Orthorhombic Bi2InN3 from first principles

This crystal was built from Sc2InN3 (Immm; itself made from ScN by substitution) by replacing Sc by Bi.

We optimised the atoms and lattice with plane-wave PBEsol in VASP, keeping the symmetry. For comparison we relaxed it with the machine-learned potential PET-OMAD-S.

Computing times, on virtual CPUs of a shared server
Method | k-points | One run
PBEsol (VASP) | 12×12×12 | 2.9 min on 2 CPUs
rSCAN (VASP) | 12×12×12 | 3.1 min on 4 CPUs
PET-OMAD-S | n/a | under 1 s on 1 CPU
One run is the wall time to compute the 6-atom cell from scratch, at fixed geometry with those k-points, plus any analysis of its bands, orbitals and charges, which differs between methods.

A machine-learned potential finds that this structure, once disturbed, distorts and gains at least 55 meV per atom. The density of states is a broadened average over interpolated bands, and can be 20% or more from the value at the Fermi level itself.

Property | PBEsol | PET-OMAD-S
Formation energy (eV/atom) | 0.506 | 0.527
Volume per atom (Å³) | 15.26 | 15.15
Density of states at E_F (states/eV per atom) | 0.10 | n/a

It has no band gap in PBEsol, and the states at the Fermi level are mainly N p and Bi p. Local-orbital PBEsol in the program SIESTA disagrees on the formation energy, giving 0.364 eV/atom.

At 0 K, PET-OMAD-S finds it unstable, with imaginary vibration at the zone centre (down to 219i cm⁻¹). In PBEsol it is unstable against its elements.

The crystal is orthorhombic (Immm). Its primitive cell in JSON:
{"lattice_angstrom": [[3.4631, 0.0, 0.0], [0.0, 5.0236, 0.0], [1.7315, -2.5118, 5.2625]], "species": ["N", "N", "N", "Bi", "Bi", "In"], "fractional": [[0.8528, 0.6472, 0.2944], [0.5, 0.0, 0.0], [0.1472, 0.3528, 0.7056], [0.1637, 0.8363, 0.6725], [0.8363, 0.1637, 0.3275], [0.5, 0.5, 0.0]]}